Crystal record: Ag2Ni3NbO8 (R-3m)

The starting structure is that of Li2V3NbO8 (R-3m), with V replaced by Ni, and Li replaced by Ag.

VASP relaxed the atoms and the lattice in PBE+U, with PBE PAW potentials (O, Ni_pv, Nb_pv, Ag), a 520 eV cutoff, Gaussian smearing of 0.05 eV, U = 6.2 eV on Ni d and 5×5×5 k-points along the computed cell's own vectors. r2SCAN was run once at that geometry, with no U, from the same starting spins. The spins are collinear and spin–orbit coupling is left out, so no moment has an orbital part. An atom's moment is the part within a sphere round it, so the atoms' moments needn't add up to the cell's. In a test, such moments on V to Ni lay typically 0.2 to 0.4 μB from measured ordered moments. In a test, a search of spin orders like the one below ended with antiparallel spins for three in four known antiferromagnets, and with parallel ones for seven in eight ferromagnets.

Computing times, on virtual CPUs of a shared server
Method | k-points | Work | Runs | Total CPU time
PBE+U (VASP) | 5×5×5 | 1 cell of 14 atoms, relaxed | 14 | 8.9 h
r2SCAN (VASP) | 5×5×5 | 1 cell of 14 atoms, fixed geometry | 1 | 29 min
A total includes any relaxation, mostly from another method's geometry, and further runs for band edges, spin states, other properties or references, whose cells and meshes can differ.

A machine-learned potential finds that the relaxed structure, once disturbed, distorts and gains about 8 meV per atom or more. In a metal, r2SCAN tends to overstate moments. The PBE+U formation energy is against the pure elements, each relaxed by the same method but with no U on Ni. It includes the fitted corrections of Wang et al. (2021) that the Materials Project uses: −0.687 eV for each O and −2.541 eV for each Ni. In a test on known compounds, such values lay typically 0.05 eV per atom from measured enthalpies, and over 0.18 in one case of ten. It doesn't show whether the crystal is stable against other compounds.

The crystal is trigonal, R-3m (No. 166, hexagonal axes), with a = 6.259 Å, c = 15.114 Å. These and the sites are of the conventional cell, and the computed one has 14 atoms.

Element | Site | Position | Spin moment in PBE+U (μB) | Spin moment in r2SCAN (μB)
O | 6c | 0, 0, 0.2717 | −0.27 | −0.18
O | 18h | 0.1888, 0.3776, 0.0816 | −0.10 | −0.02
Ni | 9e | 0, 1/2, 0 | 1.67 | 1.31
Nb | 3b | 0, 0, 1/2 | 0.08 | 0.08
Ag | 6c | 0, 0, 0.1316 | −0.38 | −0.28

Property | Method and value
Net spin moment of the 14-atom cell | PBE+U gives 3.00 μB, r2SCAN gives 2.99 μB
Formation energy | PBE+U gives −1.315 eV/atom
Volume | PBE+U gives 12.21 Å³ per atom

In PBE+U the state given has antiparallel spins that don't cancel, and no gap or one of under 0.1 eV. Its spins started with sizes of 3 μB on Ni and 0.6 μB on Nb. The crystal was first relaxed from a start with parallel spins, and two other patterns of signs were then tried at that geometry. The first state is the one given. The nearest other had antiparallel spins that don't cancel, with a net moment of 0.55 μB for this cell, and lay 39 meV per atom of Ni above it. An order that wasn't tried may lie lower. The relaxation kept the symmetry of the atoms and their starting spins. Any distortions of under 0.02 Å were then averaged out.